Relaxed structures: YGaO3

The crystal structure of YGaO3 was changed from Pnma to P63/mmc or C2/m. The composition was held, and the atoms and the lattice relaxed within each structure's symmetry.

YGaO3 (P63/mmc), unstable to distortion according to a learned potential, relaxed in r2SCAN (VASP):
{"group": "P6_3/mmc", "cell": {"a": 3.519, "c": 11.564}, "sites": [["Ga", "2c", "1/3", "2/3", 0.25], ["O", "2b", 0, 0, 0.25], ["O", "4f", "1/3", "2/3", 0.0869], ["Y", "2a", 0, 0, 0]]}

YGaO3 (P63/mmc), unstable to distortion according to a learned potential, relaxed in PBEsol (VASP):
{"group": "P6_3/mmc", "cell": {"a": 3.513, "c": 11.491}, "sites": [["Ga", "2c", "1/3", "2/3", 0.25], ["O", "2b", 0, 0, 0.25], ["O", "4f", "1/3", "2/3", 0.0862], ["Y", "2a", 0, 0, 0]]}

YGaO3 (C2/m), unstable to distortion according to a learned potential, relaxed in r2SCAN (VASP):
{"group": "C2/m", "cell": {"a": 11.408, "b": 3.25, "c": 6.949, "beta": 103.96}, "sites": [["Ga", "4i", 0.1621, 0.5, 0.356], ["O", "4i", 0.004, 0.5, 0.2152], ["O", "4i", 0.1619, 0, 0.5227], ["O", "4i", 0.2219, 0, 0.1602], ["Y", "4i", 0.1255, 0, 0.8353]]}

YGaO3 (C2/m), unstable to distortion according to a learned potential, relaxed in PBEsol (VASP):
{"group": "C2/m", "cell": {"a": 11.346, "b": 3.249, "c": 6.929, "beta": 103.9}, "sites": [["Ga", "4i", 0.1615, 0.5, 0.3564], ["O", "4i", 0.0034, 0.5, 0.2143], ["O", "4i", 0.1615, 0, 0.5235], ["O", "4i", 0.2231, 0, 0.1595], ["Y", "4i", 0.1262, 0, 0.8363]]}
